Relaxed structures: Sc4InN5

In Sc4InN5, every In atom was replaced by Al, Ga or Y. Each began in the structure of Sc4InN5, and the atoms and the lattice relaxed within its symmetry.

Sc4AlN5 (R-3m), relaxed in r2SCAN (VASP):
{"group": "R-3m", "cell": {"a": 3.132, "c": 38.227}, "sites": [["Al", "3b", 0, 0, 0.5], ["N", "3a", 0, 0, 0], ["N", "6c", 0, 0, 0.196], ["N", "6c", 0, 0, 0.402], ["Sc", "6c", 0, 0, 0.103], ["Sc", "6c", 0, 0, 0.299]]}

Sc4GaN5 (R-3m), relaxed in r2SCAN (VASP):
{"group": "R-3m", "cell": {"a": 3.162, "c": 38.291}, "sites": [["Ga", "3b", 0, 0, 0.5], ["N", "3a", 0, 0, 0], ["N", "6c", 0, 0, 0.1975], ["N", "6c", 0, 0, 0.4016], ["Sc", "6c", 0, 0, 0.1025], ["Sc", "6c", 0, 0, 0.2992]]}

Sc4YN5 (R-3m), relaxed in r2SCAN (VASP):
{"group": "R-3m", "cell": {"a": 3.246, "c": 39.754}, "sites": [["N", "3a", 0, 0, 0], ["N", "6c", 0, 0, 0.2033], ["N", "6c", 0, 0, 0.3984], ["Sc", "6c", 0, 0, 0.0975], ["Sc", "6c", 0, 0, 0.3008], ["Y", "3b", 0, 0, 0.5]]}

Sc4GaN5 (R-3m), held on the lattice of Sc4InN5, relaxed in r2SCAN (VASP):
{"group": "R-3m", "cell": {"a": 3.219, "c": 39.149}, "sites": [["Ga", "3b", 0, 0, 0.5], ["N", "3a", 0, 0, 0], ["N", "6c", 0, 0, 0.1976], ["N", "6c", 0, 0, 0.4015], ["Sc", "6c", 0, 0, 0.1024], ["Sc", "6c", 0, 0, 0.2992]]}
